Magnetic moments of LuMn3Fe4O12 (Immm)

The starting structure is that of LuFe4Cu3O12 (Im-3), with Cu replaced by Mn.

VASP relaxed the atoms and the lattice in PBE+U, with PBE PAW potentials (O, Mn_pv, Fe_pv, Lu_3), a 520 eV cutoff, Gaussian smearing of 0.05 eV, U = 3.9 eV on Mn d, U = 5.3 eV on Fe d and 4×4×4 k-points along the computed cell's own vectors. r2SCAN was run once at that geometry, with no U, from the same starting spins. The spins are collinear and spin–orbit coupling is left out, so no moment has an orbital part. An atom's moment is the part within a sphere round it, so the atoms' moments needn't add up to the cell's. In a test, such moments on V to Ni lay typically 0.2 to 0.4 μB from measured ordered moments. In a test, a search of spin orders like the one below ended with antiparallel spins for three in four known antiferromagnets, and with parallel ones for seven in eight ferromagnets.

Computing times, on virtual CPUs of a shared Intel Xeon server
Method | k-points | Work | Runs | Total CPU time
PBE+U (VASP) | 4×4×4 | 1 cell of 20 atoms, relaxed | 6 | 80 min
r2SCAN (VASP) | 4×4×4 | 1 cell of 20 atoms, fixed geometry | 1 | 51 min
A total includes any relaxation, mostly from another method's geometry, and further runs for band edges, spin states, other properties or references, whose cells and meshes can differ.

A machine-learned potential finds that the relaxed structure, once disturbed, distorts and gains about 8 meV per atom or more. The relaxed crystal lies within 0.1 Å of the higher symmetry Im-3. In a test of crystals so near a higher symmetry, about one in twenty had stopped over 1 meV per atom short of its minimum. With the Lu_3 pseudopotential, Lu's bonds to O and F come out up to about 1% shorter than in all-electron runs with the same functional, and volumes up to 4% smaller. The PBE+U formation energy is against the pure elements, each relaxed by the same method but with no U on Mn or Fe. It includes the fitted corrections of Wang et al. (2021) that the Materials Project uses: −0.687 eV for each O, −1.668 eV for each Mn and −2.256 eV for each Fe. In a test on known compounds, such values lay typically 0.05 eV per atom from measured enthalpies, and over 0.18 in one case of ten. It doesn't show whether the crystal is stable against other compounds.

The crystal is orthorhombic (Immm). Its 20-atom cell in POSCAR format:
LuMn3Fe4O12
1.0
-3.7514 3.7572 3.7431
3.7514 -3.7572 3.7431
3.7514 3.7572 -3.7431
O Mn Fe Lu
12 3 4 1
Direct
0.3049 0.1348 0.8299
0.6951 0.8652 0.1701
0.6951 0.525 0.8299
0.3049 0.475 0.1701
0.1337 0.8291 0.3046
0.8663 0.1709 0.6954
0.5245 0.8291 0.6954
0.4755 0.1709 0.3046
0.8297 0.3043 0.134
0.1703 0.6957 0.866
0.8297 0.6957 0.5253
0.1703 0.3043 0.4747
0.5 0 0.5
0 0.5 0.5
0.5 0.5 0
0 0 0.5
0.5 0 0
0 0.5 0
0.5 0.5 0.5
0 0 0

Spin moments in μB, in the same order of atoms:
PBE+U: 0.18 0.18 −0.10 −0.10 −0.03 −0.03 −0.03 −0.03 −0.04 −0.04 −0.04 −0.04 3.92 3.92 −3.90 4.27 4.27 −4.26 −4.26 0.02
r2SCAN: 0.20 0.20 −0.15 −0.15 0.00 0.00 0.00 0.00 −0.03 −0.03 −0.03 −0.03 3.78 3.79 −3.76 4.06 4.06 −4.05 −4.05 0.02

Net spin moment of the 20-atom cell: PBE+U gives 4.00 μB, r2SCAN gives 4.00 μB
Formation energy: PBE+U gives −2.061 eV/atom
Volume: PBE+U gives 10.55 Å³ per atom

In PBE+U the state given has antiparallel spins that don't cancel, and a gap at the computed k-points. Its spins started with sizes of 5 μB on Mn and 5 μB on Fe. The crystal was first relaxed from a start with parallel spins, and two other patterns of signs were then tried at that geometry. The lower lay 81 meV per atom of Fe or Mn below the first state, so it was relaxed in its turn and is the one given. The first had parallel spins, with a net moment of 32.00 μB for this cell. An order that wasn't tried may lie lower. The relaxation kept the symmetry of the atoms and their starting spins. Any distortions of under 0.02 Å were then averaged out. The crystal started in the space group Im-3 and ended in Immm. That change may belong to this one state at 0 K, and need not be seen in a sample.